Relaxed structures: CdMgTe2

Films of CdMgTe2 with (11-20) faces were cut to different thicknesses. Each has the bulk's composition, and bare surfaces. The in-plane lattice was held at the bulk's, and all atoms relaxed.

The (11-20) surface of CdMgTe2 (P3m1), 4.6 Å film, relaxed in PBEsol:
8
Lattice="7.4606 0 0 0 7.9213 0 0 0 15.2867" pbc="T T F"
Te 6.379 1.333 6.248
Te 2.673 6.602 6.268
Mg 3.87 0.914 7.283
Cd 0.134 6.993 7.268
Cd 0.134 3.032 8.019
Mg 3.87 4.875 8.004
Te 2.673 2.642 9.018
Te 6.379 5.294 9.039

The (11-20) surface of CdMgTe2 (P3m1), 6.9 Å film, relaxed in PBEsol:
12
Lattice="7.4606 0 0 0 7.9213 0 0 0 17.5734" pbc="T T F"
Te 6.491 1.503 6.303
Te 2.78 6.427 6.341
Mg 3.909 0.901 6.958
Cd 0.198 7.046 7.003
Cd 7.261 2.55 8.787
Te 2.697 2.603 8.787
Mg 3.525 5.328 8.787
Te 6.388 5.294 8.787
Mg 3.909 0.901 10.615
Cd 0.198 7.046 10.571
Te 2.78 6.427 11.233
Te 6.491 1.503 11.271

The (11-20) surface of CdMgTe2 (P3m1), 9.1 Å film, relaxed in PBEsol:
16
Lattice="7.4606 0 0 0 7.9213 0 0 0 19.8602" pbc="T T F"
Te 6.497 1.451 6.271
Te 2.795 6.491 6.295
Cd 0.248 7.063 7.117
Mg 3.985 0.86 7.158
Mg 3.58 5.294 8.64
Cd 7.336 2.606 8.652
Te 6.411 5.292 8.839
Te 2.722 2.628 8.871
Te 6.411 1.332 11.021
Te 2.722 6.589 10.99
Mg 3.58 1.333 11.221
Cd 7.336 6.567 11.208
Cd 0.248 3.102 12.743
Mg 3.985 4.821 12.702
Te 2.795 2.53 13.565
Te 6.497 5.412 13.589

The (11-20) surface of CdMgTe2 (P3m1), 11.4 Å film, relaxed in PBEsol:
20
Lattice="7.4606 0 0 0 7.9213 0 0 0 22.1469" pbc="T T F"
Te 6.535 1.47 6.291
Te 2.833 6.455 6.339
Mg 4.008 0.859 7.101
Cd 0.278 7.067 7.083
Cd 7.347 2.596 8.705
Mg 3.6 5.306 8.725
Te 2.731 2.639 8.782
Te 6.427 5.282 8.776
Mg 3.606 1.339 11.073
Te 6.424 1.339 11.073
Te 2.742 6.593 11.073
Cd 7.371 6.593 11.073
Te 2.731 2.639 13.365
Cd 7.347 2.596 13.441
Mg 3.6 5.306 13.421
Te 6.427 5.282 13.37
Mg 4.008 0.859 15.046
Cd 0.278 7.067 15.064
Te 2.833 6.455 15.808
Te 6.535 1.47 15.856
